Relaxed structures: MoPt2Ge3

Films of MoPt2Ge3 were cut with (010) or (110) faces. Each has the bulk's composition, and bare surfaces. Indices refer to the conventional cell of the ordered crystal (Pmc21). The in-plane lattice was held at the bulk's, and all atoms relaxed.

The (010) surface of MoPt2Ge3 (Pmc21), 9.3 Å film, relaxed in r2SCAN:
12
Lattice="5.6238 0 0 0 3.6193 0 0 0 21.1416" pbc="T T F"
Ge 3.914 1.81 6.519
Mo 5.579 0 7.058
Pt 2.728 0 7.704
Ge 1.091 1.81 8.438
Ge 4.624 0 9.41
Pt 2.849 1.81 10.254
Pt 0.037 1.81 10.888
Ge 1.812 0 11.732
Ge 3.903 1.81 12.704
Pt 5.54 0 13.438
Mo 2.767 0 14.084
Ge 1.102 1.81 14.622

The (010) surface of MoPt2Ge3 (Pmc21), 9.3 Å film, relaxed in PBEsol:
12
Lattice="5.5879 0 0 0 3.6157 0 0 0 21.1416" pbc="T T F"
Ge 3.883 1.808 6.563
Mo 5.547 0 7.079
Pt 2.706 0 7.739
Ge 1.066 1.808 8.454
Ge 4.606 0 9.431
Pt 2.844 1.808 10.23
Pt 0.05 1.808 10.911
Ge 1.812 0 11.711
Ge 3.86 1.808 12.688
Pt 5.5 0 13.403
Mo 2.753 0 14.063
Ge 1.09 1.808 14.579

The (110) surface of MoPt2Ge3 (Pmc21), 10.1 Å film, relaxed in r2SCAN:
36
Lattice="5.6238 0 0 0 10.0646 0 0 0 22.6887" pbc="T T F"
Ge 4.25 0.879 6.388
Ge 1.734 4.524 6.946
Pt 5.483 2.994 7.315
Ge 1.002 8.359 7.368
Mo 2.7 2.288 7.76
Pt 0.027 6.053 7.981
Pt 2.794 6.676 7.956
Mo 0.062 0.441 8.408
Pt 2.808 9.618 8.527
Ge 3.871 4.421 8.59
Ge 4.621 8.063 9.126
Ge 0.963 2.536 9.512
Ge 3.802 1.415 9.894
Ge 1.857 5.954 10.134
Pt 5.572 4.49 10.645
Ge 1.101 9.603 10.582
Mo 2.82 3.596 10.971
Pt 2.827 7.969 11.305
Pt 0.016 7.366 11.384
Mo 0.008 1.675 11.717
Pt 2.76 0.781 12.044
Ge 3.913 5.731 12.106
Ge 4.669 9.381 12.555
Ge 0.99 3.855 12.795
Ge 3.775 2.734 13.177
Ge 1.809 7.272 13.563
Ge 1.06 0.85 14.099
Pt 5.62 5.717 14.161
Mo 2.873 4.829 14.281
Pt 5.606 8.658 14.732
Pt 2.838 9.282 14.707
Mo 5.512 2.982 14.929
Ge 3.814 6.976 15.321
Pt 2.671 2.276 15.374
Ge 4.546 0.746 15.743
Ge 1.438 4.392 16.3

The (110) surface of MoPt2Ge3 (Pmc21), 10.1 Å film, relaxed in PBEsol:
36
Lattice="5.5879 0 0 0 9.996 0 0 0 22.6887" pbc="T T F"
Ge 4.207 0.82 6.39
Ge 1.728 4.474 6.969
Pt 5.436 2.944 7.308
Ge 0.986 8.279 7.362
Mo 2.68 2.24 7.759
Pt 0.035 5.994 8.021
Pt 2.796 6.623 7.951
Mo 0.058 0.418 8.405
Pt 2.79 9.534 8.524
Ge 3.849 4.363 8.615
Ge 4.601 7.998 9.173
Ge 0.958 2.506 9.509
Ge 3.781 1.395 9.892
Ge 1.845 5.906 10.122
Pt 5.522 4.447 10.645
Ge 1.082 9.54 10.575
Mo 2.794 3.56 10.973
Pt 2.839 7.935 11.259
Pt 0.045 7.295 11.43
Mo 0 1.674 11.716
Pt 2.728 0.787 12.044
Ge 3.876 5.69 12.114
Ge 4.639 9.324 12.566
Ge 0.987 3.839 12.797
Ge 3.752 2.728 13.18
Ge 1.807 7.232 13.516
Ge 1.055 0.871 14.074
Pt 5.584 5.696 14.165
Mo 2.852 4.817 14.283
Pt 0.002 8.607 14.738
Pt 2.829 9.236 14.667
Mo 5.474 2.994 14.929
Ge 3.78 6.951 15.327
Pt 2.642 2.291 15.38
Ge 4.522 0.76 15.719
Ge 1.413 4.414 16.298
